Computed properties of HfTiAg10 (I4/mmm)

This crystal was built from ZrAg5 (P4/mmm) by replacing Zr by Hf, then replacing 50% of the Hf by Ti in an ordered pattern.

r2SCAN: meta-GGA DFT (our DFT code), gave the structure
HSE06: hybrid DFT (our DFT code), relaxed for itself
PBEsol: plane-wave DFT (our DFT code), relaxed for itself

Computing times, on virtual CPUs of a shared AMD EPYC server
Method | k-points | One run
r2SCAN (our DFT code) | 7×7×7 | 1.8 min on 1 CPU
PBEsol (our DFT code) | 7×7×7 | 68 s on 1 CPU
mBEEF (VASP) | 7×7×7 | not given
r2SCAN+SOC (our DFT code) | 7×7×7 | 1.7 min on 4 CPUs
HSE06 (our DFT code) | 7×7×7 | 64 s on 16 CPUs
HISS (our DFT code) | 7×7×7 | 70 s on 16 CPUs
One run is the wall time to compute the 12-atom cell from scratch, at fixed geometry with those k-points, plus any analysis of its bands, orbitals and charges, which differs between methods.

r2SCAN: This metal's shear constants change too much with the k-mesh or smearing to give. HSE06 tends to make a metal's bands too wide and its moments too large, so a GGA is often nearer to measurement. The density of states is a broadened average over interpolated bands, and can be 20% or more from the value at the Fermi level itself.

The crystal is tetragonal (I4/mmm). Its primitive cell in extended XYZ format, in Å:
12
Lattice="-2.9273 2.9273 0 -2.9273 -2.9273 0 2.9273 0 12.2889" pbc="T T T"
Ti 0 0 0
Hf -2.927 0 0
Ag -1.464 -1.464 6.144
Ag -1.464 1.464 6.144
Ag 0 0 4.128
Ag -2.927 0 4.134
Ag 0 0 8.154
Ag -2.927 0 8.161
Ag -1.464 -1.464 2.095
Ag -1.464 1.464 2.095
Ag -1.464 -1.464 10.194
Ag -1.464 1.464 10.194

Formation energy (eV/atom): r2SCAN gives 0.042, HSE06 gives 0.066, PBEsol gives 0.012
Volume per atom (Å³): r2SCAN gives 17.55, HSE06 gives 17.96, PBEsol gives 16.93
Bulk modulus (GPa): r2SCAN gives 108, PBEsol gives 120
Density of states within 0.4 eV of E_F (states/eV per atom): r2SCAN gives 0.55, HSE06 gives 0.47, PBEsol gives 0.56
Shear modulus (GPa): PBEsol gives 35

It has no band gap in r2SCAN. It has none in HSE06 or HISS either. The machine-learned potential SevenNet-0 disagrees on the shear modulus, giving 17 GPa.

At 0 K, PBEsol finds no imaginary vibration at the zone centre. In r2SCAN it is unstable against its elements.